Relaxed structures: Ba2Sc2O5

In Ba2Sc2O5, every Sc atom was replaced by In or Bi. Each began in the structure of Ba2Sc2O5, and the atoms and the lattice relaxed within its symmetry.

Ba2Sc2O5 (P4/mmm), relaxed in TM (VASP):
{"group": "P4/mmm", "cell": {"a": 4.161, "c": 8.174}, "sites": [["Ba", "1a", 0, 0, 0], ["Ba", "1b", 0, 0, 0.5], ["O", "1c", 0.5, 0.5, 0], ["O", "4i", 0, 0.5, 0.2804], ["Sc", "2h", 0.5, 0.5, 0.2415]]}

Ba2In2O5 (P4/mmm), relaxed in TM (VASP):
{"group": "P4/mmm", "cell": {"a": 4.235, "c": 8.252}, "sites": [["Ba", "1a", 0, 0, 0], ["Ba", "1b", 0, 0, 0.5], ["In", "2h", 0.5, 0.5, 0.2503], ["O", "1c", 0.5, 0.5, 0], ["O", "4i", 0, 0.5, 0.2847]]}

Ba2Bi2O5 (P4/mmm), unstable to distortion according to a learned potential, relaxed in TM (VASP):
{"group": "P4/mmm", "cell": {"a": 4.549, "c": 7.813}, "sites": [["Ba", "1a", 0, 0, 0], ["Ba", "1b", 0, 0, 0.5], ["Bi", "2h", 0.5, 0.5, 0.2713], ["O", "1c", 0.5, 0.5, 0], ["O", "4i", 0, 0.5, 0.2655]]}

Ba2In2O5 (P4/mmm), held on the lattice of Ba2Sc2O5, relaxed in r2SCAN (VASP):
{"group": "P4/mmm", "cell": {"a": 4.152, "c": 8.229}, "sites": [["Ba", "1a", 0, 0, 0], ["Ba", "1b", 0, 0, 0.5], ["In", "2h", 0.5, 0.5, 0.2488], ["O", "1c", 0.5, 0.5, 0], ["O", "4i", 0, 0.5, 0.2851]]}

Ba2In2O5 (P4/mmm), held on the lattice of Ba2Sc2O5, relaxed in PBEsol (VASP):
{"group": "P4/mmm", "cell": {"a": 4.122, "c": 8.144}, "sites": [["Ba", "1a", 0, 0, 0], ["Ba", "1b", 0, 0, 0.5], ["In", "2h", 0.5, 0.5, 0.2505], ["O", "1c", 0.5, 0.5, 0], ["O", "4i", 0, 0.5, 0.2865]]}

Ba2In2O5 (P4/mmm), held on the lattice of Ba2Sc2O5, relaxed in TM (VASP):
{"group": "P4/mmm", "cell": {"a": 4.164, "c": 8.151}, "sites": [["Ba", "1a", 0, 0, 0], ["Ba", "1b", 0, 0, 0.5], ["In", "2h", 0.5, 0.5, 0.2519], ["O", "1c", 0.5, 0.5, 0], ["O", "4i", 0, 0.5, 0.2853]]}
